Relaxed structures: BaAl2ZrO6

In BaAl2ZrO6, every Ba atom was replaced by Ca, Sr or Pb. Each began in the structure of BaAl2ZrO6, and the atoms and the lattice relaxed within its symmetry.

BaAl2ZrO6 (R32), unstable to distortion according to a learned potential, relaxed in SCAN (VASP):
{"group": "R32", "cell": {"a": 5.336, "c": 13.119}, "sites": [["Al", "6c", 0, 0, 0.2454], ["Ba", "3b", 0, 0, 0.5], ["O", "9d", 0, 0.3884, 0], ["O", "9e", 0, 0.5335, 0.5], ["Zr", "3a", 0, 0, 0]]}

CaAl2ZrO6 (R32), unstable to distortion according to a learned potential, relaxed in r2SCAN (VASP):
{"group": "R32", "cell": {"a": 5.207, "c": 12.547}, "sites": [["Al", "6c", 0, 0, 0.2476], ["Ca", "3b", 0, 0, 0.5], ["O", "9d", 0, 0.3954, 0], ["O", "9e", 0, 0.5689, 0.5], ["Zr", "3a", 0, 0, 0]]}

CaAl2ZrO6 (R32), unstable to distortion according to a learned potential, relaxed in SCAN (VASP):
{"group": "R32", "cell": {"a": 5.199, "c": 12.522}, "sites": [["Al", "6c", 0, 0, 0.2476], ["Ca", "3b", 0, 0, 0.5], ["O", "9d", 0, 0.3955, 0], ["O", "9e", 0, 0.569, 0.5], ["Zr", "3a", 0, 0, 0]]}

SrAl2ZrO6 (R32), unstable to distortion according to a learned potential, relaxed in SCAN (VASP):
{"group": "R32", "cell": {"a": 5.254, "c": 12.764}, "sites": [["Al", "6c", 0, 0, 0.2469], ["O", "9d", 0, 0.3943, 0], ["O", "9e", 0, 0.5491, 0.5], ["Sr", "3b", 0, 0, 0.5], ["Zr", "3a", 0, 0, 0]]}

PbAl2ZrO6 (R32), unstable to distortion according to a learned potential, relaxed in SCAN (VASP):
{"group": "R32", "cell": {"a": 5.279, "c": 12.858}, "sites": [["Al", "6c", 0, 0, 0.247], ["O", "9d", 0, 0.3922, 0], ["O", "9e", 0, 0.5468, 0.5], ["Pb", "3b", 0, 0, 0.5], ["Zr", "3a", 0, 0, 0]]}

PbAl2ZrO6 (R32), held on the lattice of BaAl2ZrO6, relaxed in r2SCAN (VASP):
{"group": "R32", "cell": {"a": 5.344, "c": 13.137}, "sites": [["Al", "6c", 0, 0, 0.2458], ["O", "9d", 0, 0.3879, 0], ["O", "9e", 0, 0.547, 0.5], ["Pb", "3b", 0, 0, 0.5], ["Zr", "3a", 0, 0, 0]]}

PbAl2ZrO6 (R32), held on the lattice of BaAl2ZrO6, relaxed in PBEsol (VASP):
{"group": "R32", "cell": {"a": 5.335, "c": 13.077}, "sites": [["Al", "6c", 0, 0, 0.2464], ["O", "9d", 0, 0.3872, 0], ["O", "9e", 0, 0.548, 0.5], ["Pb", "3b", 0, 0, 0.5], ["Zr", "3a", 0, 0, 0]]}

PbAl2ZrO6 (R32), held on the lattice of BaAl2ZrO6, relaxed in SCAN (VASP):
{"group": "R32", "cell": {"a": 5.336, "c": 13.119}, "sites": [["Al", "6c", 0, 0, 0.2458], ["O", "9d", 0, 0.3882, 0], ["O", "9e", 0, 0.5478, 0.5], ["Pb", "3b", 0, 0, 0.5], ["Zr", "3a", 0, 0, 0]]}
